Relaxed structures: PbS

Superlattices of PbS and PbSe were built with (111) interfaces. Each has n planes of S and then n of Se, and n was varied. Each stands free: its atoms and lattice relaxed, so the two kinds of layer share one in-plane lattice. The two pure crystals are given unstrained, in the same structure.

PbS (Fm-3m), relaxed in optB86b-vdW (VASP):
{"group": "Fm-3m", "cell": {"a": 5.946}, "sites": [["Pb", "4a", 0, 0, 0], ["S", "4b", 0, 0, 0.5]]}

PbS (Fm-3m), relaxed in WC (SIESTA):
{"group": "Fm-3m", "cell": {"a": 5.933}, "sites": [["Pb", "4b", 0, 0, 0.5], ["S", "4a", 0, 0, 0]]}

Pb2SeS (R-3m), 1 + 1 superlattice, relaxed in r2SCAN (VASP):
{"group": "R-3m", "cell": {"a": 4.297, "c": 21.044}, "sites": [["Pb", "6c", 0, 0, 0.2531], ["S", "3a", 0, 0, 0], ["Se", "3b", 0, 0, 0.5]]}

Pb2SeS (R-3m), 1 + 1 superlattice, relaxed in PBEsol (Quantum ESPRESSO):
{"group": "R-3m", "cell": {"a": 4.241, "c": 20.769}, "sites": [["Pb", "6c", 0, 0, 0.2467], ["S", "3b", 0, 0, 0.5], ["Se", "3a", 0, 0, 0]]}

Pb2SeS (R-3m), 1 + 1 superlattice, relaxed in optB86b-vdW (VASP):
{"group": "R-3m", "cell": {"a": 4.277, "c": 20.95}, "sites": [["Pb", "6c", 0, 0, 0.2467], ["S", "3b", 0, 0, 0.5], ["Se", "3a", 0, 0, 0]]}

Pb2SeS (R-3m), 1 + 1 superlattice, relaxed in HSE06 (VASP):
{"group": "R-3m", "cell": {"a": 4.29, "c": 21.023}, "sites": [["Pb", "6c", 0, 0, 0.2531], ["S", "3a", 0, 0, 0], ["Se", "3b", 0, 0, 0.5]]}

Pb2SeS (R-3m), 1 + 1 superlattice, relaxed in WC (SIESTA):
{"group": "R-3m", "cell": {"a": 4.27, "c": 20.872}, "sites": [["Pb", "6c", 0, 0, 0.2533], ["S", "3a", 0, 0, 0], ["Se", "3b", 0, 0, 0.5]]}

Pb2SeS (R-3m), 2 + 2 superlattice, relaxed in r2SCAN (VASP):
{"group": "R-3m", "cell": {"a": 4.297, "c": 42.092}, "sites": [["Pb", "3a", 0, 0, 0], ["Pb", "3b", 0, 0, 0.5], ["Pb", "6c", 0, 0, 0.2469], ["S", "6c", 0, 0, 0.1265], ["Se", "6c", 0, 0, 0.3765]]}

Pb2SeS (R-3m), 2 + 2 superlattice, relaxed in PBEsol (Quantum ESPRESSO):
{"group": "R-3m", "cell": {"a": 4.24, "c": 41.537}, "sites": [["Pb", "3a", 0, 0, 0], ["Pb", "3b", 0, 0, 0.5], ["Pb", "6c", 0, 0, 0.2468], ["S", "6c", 0, 0, 0.1265], ["Se", "6c", 0, 0, 0.3766]]}

Pb2SeS (R-3m), 2 + 2 superlattice, relaxed in HSE06 (VASP):
{"group": "R-3m", "cell": {"a": 4.29, "c": 42.052}, "sites": [["Pb", "3a", 0, 0, 0], ["Pb", "3b", 0, 0, 0.5], ["Pb", "6c", 0, 0, 0.247], ["S", "6c", 0, 0, 0.1264], ["Se", "6c", 0, 0, 0.3764]]}

Pb2SeS (P-3m1), 3 + 3 superlattice, relaxed in r2SCAN (VASP):
{"group": "P-3m1", "cell": {"a": 4.296, "c": 21.054}, "sites": [["Pb", "2c", 0, 0, 0.241], ["Pb", "2d", "1/3", "2/3", 0.0804], ["Pb", "2d", "1/3", "2/3", 0.5863], ["S", "1a", 0, 0, 0], ["S", "2d", "1/3", "2/3", 0.8391], ["Se", "1b", 0, 0, 0.5], ["Se", "2d", "1/3", "2/3", 0.3275]]}

Pb2SeS (P-3m1), 3 + 3 superlattice, relaxed in PBEsol (Quantum ESPRESSO):
{"group": "P-3m1", "cell": {"a": 4.239, "c": 20.784}, "sites": [["Pb", "2c", 0, 0, 0.2406], ["Pb", "2d", "1/3", "2/3", 0.0803], ["Pb", "2d", "1/3", "2/3", 0.5864], ["S", "1a", 0, 0, 0], ["S", "2d", "1/3", "2/3", 0.8393], ["Se", "1b", 0, 0, 0.5], ["Se", "2d", "1/3", "2/3", 0.3273]]}

Pb2SeS (P-3m1), 3 + 3 superlattice, relaxed in HSE06 (VASP):
{"group": "P-3m1", "cell": {"a": 4.29, "c": 21.022}, "sites": [["Pb", "2c", 0, 0, 0.2588], ["Pb", "2d", "1/3", "2/3", 0.4195], ["Pb", "2d", "1/3", "2/3", 0.9138], ["S", "1b", 0, 0, 0.5], ["S", "2d", "1/3", "2/3", 0.661], ["Se", "1a", 0, 0, 0], ["Se", "2d", "1/3", "2/3", 0.1724]]}

PbSe (Fm-3m), relaxed in WC (SIESTA):
{"group": "Fm-3m", "cell": {"a": 6.137}, "sites": [["Pb", "4a", 0, 0, 0], ["Se", "4b", 0, 0, 0.5]]}
